Relaxed structures: InGa3Al2N6

In InGa3Al2N6, a fraction x of the Al atoms was replaced by Sc. Every composition used one cell of 12 atoms with 2 of these sites, and the atoms and the lattice relaxed.

InGa3ScAlN6 (R3), relaxed in PBEsol (VASP):
{"group": "R3", "cell": {"a": 5.703, "c": 15.691}, "sites": [["Al", "3a", 0, 0, 0.9995], ["Ga", "9b", 0.0142, 0.3376, 0.8322], ["In", "3a", 0, 0, 0.6612], ["N", "3a", 0, 0, 0.2096], ["N", "3a", 0, 0, 0.5237], ["N", "3a", 0, 0, 0.8754], ["N", "9b", 0.0304, 0.3597, 0.7087], ["Sc", "3a", 0, 0, 0.3441]]}

InGa3Sc2N6 (R3), relaxed in PBEsol (VASP):
{"group": "R3", "cell": {"a": 5.765, "c": 16.251}, "sites": [["Ga", "9b", 0.003, 0.3337, 0.8317], ["In", "3a", 0, 0, 0.6653], ["N", "3a", 0, 0, 0.2031], ["N", "3a", 0, 0, 0.5321], ["N", "3a", 0, 0, 0.8684], ["N", "9b", 0.001, 0.3414, 0.7126], ["Sc", "3a", 0, 0, 0.0002], ["Sc", "3a", 0, 0, 0.3346]]}
